Relaxed structures: Ba2YSbO6

Shear strain was applied to Ba2YSbO6 between [110] and [001]. The strain is the decrease of the right angle between them, in hundredths of a radian. Only the atoms relaxed in the strained cells.

Ba2YSbO6 (Fm-3m), +2.25% shear strain between [110] and [001], relaxed in HSE06 (VASP):
{"group": "C2/m", "cell": {"a": 10.196, "b": 5.95, "c": 5.95, "beta": 124.4}, "sites": [["Ba", "4i", 0.2498, 0, 0.7475], ["O", "4i", 0.2363, 0.5, 0.735], ["O", "8j", 0.0014, 0.2637, 0.2652], ["Sb", "2d", 0, 0.5, 0.5], ["Y", "2a", 0, 0, 0]]}

Ba2YSbO6 (Fm-3m), +2.25% shear strain between [110] and [001], relaxed in PBEsol (GPAW):
{"group": "C2/m", "cell": {"a": 10.17, "b": 5.935, "c": 5.935, "beta": 124.4}, "sites": [["Ba", "4i", 0.2498, 0, 0.7479], ["O", "4i", 0.2372, 0.5, 0.7355], ["O", "8j", 0.0011, 0.2627, 0.2639], ["Sb", "2d", 0, 0.5, 0.5], ["Y", "2a", 0, 0, 0]]}

Ba2YSbO6 (Fm-3m), +2.25% shear strain between [110] and [001], relaxed in r2SCAN (VASP):
{"group": "C2/m", "cell": {"a": 10.219, "b": 5.963, "c": 5.964, "beta": 124.4}, "sites": [["Ba", "4i", 0.2498, 0, 0.7479], ["O", "4i", 0.2362, 0.5, 0.7349], ["O", "8j", 0.0013, 0.2638, 0.2652], ["Sb", "2d", 0, 0.5, 0.5], ["Y", "2a", 0, 0, 0]]}

Ba2YSbO6 (Fm-3m), +4.5% shear strain between [110] and [001], relaxed in HSE06 (VASP):
{"group": "C2/m", "cell": {"a": 10.087, "b": 5.95, "c": 5.951, "beta": 123.54}, "sites": [["Ba", "4i", 0.2491, 0, 0.7444], ["O", "4i", 0.2362, 0.5, 0.7345], ["O", "8j", 0.0033, 0.2635, 0.2671], ["Sb", "2d", 0, 0.5, 0.5], ["Y", "2a", 0, 0, 0]]}

Ba2YSbO6 (Fm-3m), +4.5% shear strain between [110] and [001], relaxed in PBEsol (GPAW):
{"group": "C2/m", "cell": {"a": 10.061, "b": 5.935, "c": 5.936, "beta": 123.54}, "sites": [["Ba", "4i", 0.2493, 0, 0.7454], ["O", "4i", 0.2372, 0.5, 0.734], ["O", "8j", 0.0022, 0.2626, 0.2651], ["Sb", "2d", 0, 0.5, 0.5], ["Y", "2a", 0, 0, 0]]}

Ba2YSbO6 (Fm-3m), +4.5% shear strain between [110] and [001], relaxed in r2SCAN (VASP):
{"group": "C2/m", "cell": {"a": 10.11, "b": 5.963, "c": 5.965, "beta": 123.54}, "sites": [["Ba", "4i", 0.2493, 0, 0.7454], ["O", "4i", 0.2362, 0.5, 0.7335], ["O", "8j", 0.0026, 0.2636, 0.2665], ["Sb", "2d", 0, 0.5, 0.5], ["Y", "2a", 0, 0, 0]]}

Ba2YSbO6 (Fm-3m), +6.75% shear strain between [110] and [001], relaxed in HSE06 (VASP):
{"group": "C2/m", "cell": {"a": 9.978, "b": 5.95, "c": 5.953, "beta": 122.67}, "sites": [["Ba", "4i", 0.2478, 0, 0.7404], ["O", "4i", 0.2361, 0.5, 0.7365], ["O", "8j", 0.0065, 0.2631, 0.2705], ["Sb", "2d", 0, 0.5, 0.5], ["Y", "2a", 0, 0, 0]]}

Ba2YSbO6 (Fm-3m), +6.75% shear strain between [110] and [001], relaxed in PBEsol (GPAW):
{"group": "C2/m", "cell": {"a": 9.952, "b": 5.935, "c": 5.938, "beta": 122.67}, "sites": [["Ba", "4i", 0.2483, 0, 0.7423], ["O", "4i", 0.2372, 0.5, 0.7334], ["O", "8j", 0.004, 0.2623, 0.267], ["Sb", "2d", 0, 0.5, 0.5], ["Y", "2a", 0, 0, 0]]}

Ba2YSbO6 (Fm-3m), +6.75% shear strain between [110] and [001], relaxed in r2SCAN (VASP):
{"group": "C2/m", "cell": {"a": 10.001, "b": 5.963, "c": 5.967, "beta": 122.67}, "sites": [["Ba", "4i", 0.2483, 0, 0.7424], ["O", "4i", 0.2361, 0.5, 0.7335], ["O", "8j", 0.0047, 0.2634, 0.2687], ["Sb", "2d", 0, 0.5, 0.5], ["Y", "2a", 0, 0, 0]]}
